Relaxed structures: GeSi4C5

In GeSi4C5, one Ge atom in 4 was replaced by Ga or Sb. All runs used one cell of 40 atoms, in which the atoms and the lattice relaxed.

Ga substituting for Ge in GeSi4C5 (P3m1), 1 in 4, relaxed in PBE (GPAW):
{"group": "P3m1", "cell": {"a": 6.262, "c": 12.883}, "sites": [["C", "1a", 0, 0, 0.15], ["C", "1a", 0, 0, 0.7611], ["C", "1b", "1/3", "2/3", 0.5427], ["C", "1b", "1/3", "2/3", 0.9529], ["C", "1c", "2/3", "1/3", 0.3445], ["C", "3d", 0.0006, 0.5003, 0.1498], ["C", "3d", 0.1668, 0.3336, 0.3469], ["C", "3d", 0.3345, 0.1672, 0.9539], ["C", "3d", 0.3403, 0.1701, 0.5403], ["C", "3d", 0.5002, 0.0003, 0.7563], ["Ga", "1a", 0, 0, 0.6034], ["Ge", "3d", 0.5004, 0.0007, 0.6003], ["Si", "1a", 0, 0, 0.0017], ["Si", "1b", "1/3", "2/3", 0.3956], ["Si", "1b", "1/3", "2/3", 0.8045], ["Si", "1c", "2/3", "1/3", 0.1976], ["Si", "3d", 0.1668, 0.3335, 0.1986], ["Si", "3d", 0.3318, 0.1659, 0.8055], ["Si", "3d", 0.3345, 0.1673, 0.3951], ["Si", "3d", 0.5, 0, 0.002]]}

Sb substituting for Ge in GeSi4C5 (P3m1), 1 in 4, relaxed in PBE (GPAW):
{"group": "P3m1", "cell": {"a": 6.299, "c": 12.882}, "sites": [["C", "1a", 0, 0, 0.1508], ["C", "1a", 0, 0, 0.7641], ["C", "1b", "1/3", "2/3", 0.5423], ["C", "1b", "1/3", "2/3", 0.9536], ["C", "1c", "2/3", "1/3", 0.3446], ["C", "3d", 0.0006, 0.5003, 0.1506], ["C", "3d", 0.1668, 0.3337, 0.3471], ["C", "3d", 0.3342, 0.1671, 0.9549], ["C", "3d", 0.3477, 0.1738, 0.5388], ["C", "3d", 0.5001, 0.0003, 0.7565], ["Ge", "3d", 0.0018, 0.5009, 0.5993], ["Sb", "1a", 0, 0, 0.5994], ["Si", "1a", 0, 0, 0.0037], ["Si", "1b", "1/3", "2/3", 0.3939], ["Si", "1b", "1/3", "2/3", 0.8059], ["Si", "1c", "2/3", "1/3", 0.1971], ["Si", "3d", 0.0006, 0.5003, 0.0038], ["Si", "3d", 0.1668, 0.3336, 0.1985], ["Si", "3d", 0.3353, 0.1677, 0.3906], ["Si", "3d", 0.3377, 0.1689, 0.8081]]}
